Monoclinic Ni3PdTi4 from first principles

Ni3PdTi4 was built from NiTi (P21/m) by replacing 25% of the Ni by Pd in an ordered pattern.

The geometry is from PBEsol (VASP, 450 eV cutoff) under symmetry constraints. Single-point runs followed with r2SCAN (VASP).

Computing times, on virtual CPUs of a shared AMD EPYC server
Method | k-points | One run
PBEsol (VASP) | 9×9×9 | 2.7 min on 4 CPUs
r2SCAN (VASP) | 9×9×9 | 4.4 min on 8 CPUs
RPA@r2SCAN (VASP) | n/a | 1.8 h on 16 CPUs
One run is the wall time to compute the 8-atom cell from scratch, at fixed geometry with those k-points, plus any analysis of its bands, orbitals and charges, which differs between methods. The RPA's time for a cell covers about twenty starts of its program, on the primitive cell and several k-meshes, which count as one run.

The properties listed below are for a state with no moment on Ni. The density of states is a broadened average over interpolated bands, and can be 20% or more from the value at the Fermi level itself.

The crystal is monoclinic, Cm (No. 8), with a = 5.391 Å, b = 8.593 Å, c = 5.204 Å, β = 116.0°. Its sites are Ti 2a (0.983, 0, 0.287), 2a (0.493, 0, 0.303), 4b (0.261, 0.246, 0.702); Pd 2a (0.044, 0, 0.822); Ni 2a (0.547, 0, 0.826), 4b (0.205, 0.254, 0.179).

Method | Formation energy (eV/atom) | Volume per atom (Å³) | Density of states within 0.4 eV of E_F (states/eV per atom)
PBEsol | −0.417 | 13.54 | 1.07
r2SCAN | n/a | n/a | 0.96

It has no band gap in PBEsol, and the states at the Fermi level are mainly Ti d and Ni d. The machine-learned potential MACE-MPA-0 has no result, as it relaxes the crystal to another structure. The force field EAM has no result, as it relaxes the crystal to another structure.

The RPA's numerical error is about 5 meV per atom in a crystal with a clear gap and 15 in one without, or at times three times that, so it doesn't resolve smaller differences. Its formation energies count from magnetic elements whose own energies can be 0.1 to 0.2 eV per atom off. In RPA@r2SCAN (VASP), at the PBEsol geometry and so with some strain energy, this crystal's formation energy from the elements is −0.363 eV/atom.